Relaxed structures: TiAl2

In TiAl2, every Ti atom was replaced by Nb or Ta. Each began in the structure of TiAl2, and the atoms and the lattice relaxed within its symmetry.

TiAl2 (Cmmm), relaxed in rMS-RPBEl (VASP):
{"group": "Cmmm", "cell": {"a": 3.942, "b": 12.146, "c": 4.022}, "sites": [["Al", "2a", 0, 0, 0], ["Al", "2c", 0, 0.5, 0.5], ["Al", "4j", 0, 0.1727, 0.5], ["Ti", "4i", 0, 0.3431, 0]]}

TiAl2 (Cmmm), relaxed in LAK (VASP):
{"group": "Cmmm", "cell": {"a": 3.934, "b": 12.128, "c": 4.012}, "sites": [["Al", "2a", 0, 0, 0], ["Al", "2c", 0, 0.5, 0.5], ["Al", "4j", 0, 0.1724, 0.5], ["Ti", "4i", 0, 0.3436, 0]]}

NbAl2 (Cmmm), relaxed in r2SCAN (our DFT code):
{"group": "Cmmm", "cell": {"a": 3.938, "b": 12.495, "c": 3.927}, "sites": [["Al", "2a", 0, 0, 0], ["Al", "2c", 0, 0.5, 0.5], ["Al", "4j", 0, 0.1768, 0.5], ["Nb", "4i", 0, 0.351, 0]]}

NbAl2 (Cmmm), relaxed in PBEsol (our DFT code):
{"group": "Cmmm", "cell": {"a": 3.92, "b": 12.454, "c": 3.915}, "sites": [["Al", "2a", 0, 0, 0], ["Al", "2c", 0, 0.5, 0.5], ["Al", "4j", 0, 0.1766, 0.5], ["Nb", "4i", 0, 0.3506, 0]]}

NbAl2 (Cmmm), relaxed in HSE06 (our DFT code):
{"group": "Cmmm", "cell": {"a": 3.927, "b": 12.564, "c": 3.9}, "sites": [["Al", "2a", 0, 0, 0], ["Al", "2c", 0, 0.5, 0.5], ["Al", "4j", 0, 0.1784, 0.5], ["Nb", "4i", 0, 0.3525, 0]]}

NbAl2 (Cmmm), relaxed in AM05 (SIESTA):
{"group": "Cmmm", "cell": {"a": 3.909, "b": 12.405, "c": 3.924}, "sites": [["Al", "2a", 0, 0, 0], ["Al", "2c", 0, 0.5, 0.5], ["Al", "4j", 0, 0.1754, 0.5], ["Nb", "4i", 0, 0.3497, 0]]}

TaAl2 (Cmmm), relaxed in rMS-RPBEl (VASP):
{"group": "Cmmm", "cell": {"a": 3.926, "b": 12.273, "c": 4.008}, "sites": [["Al", "2a", 0, 0, 0], ["Al", "2c", 0, 0.5, 0.5], ["Al", "4j", 0, 0.1727, 0.5], ["Ta", "4i", 0, 0.3433, 0]]}

TaAl2 (Cmmm), relaxed in LAK (VASP):
{"group": "Cmmm", "cell": {"a": 3.936, "b": 12.373, "c": 3.999}, "sites": [["Al", "2a", 0, 0, 0], ["Al", "2c", 0, 0.5, 0.5], ["Al", "4j", 0, 0.1737, 0.5], ["Ta", "4i", 0, 0.3459, 0]]}

TaAl2 (Cmmm), relaxed in HSE06 (our DFT code):
{"group": "Cmmm", "cell": {"a": 3.91, "b": 12.409, "c": 3.947}, "sites": [["Al", "2a", 0, 0, 0], ["Al", "2c", 0, 0.5, 0.5], ["Al", "4j", 0, 0.1763, 0.5], ["Ta", "4i", 0, 0.3484, 0]]}
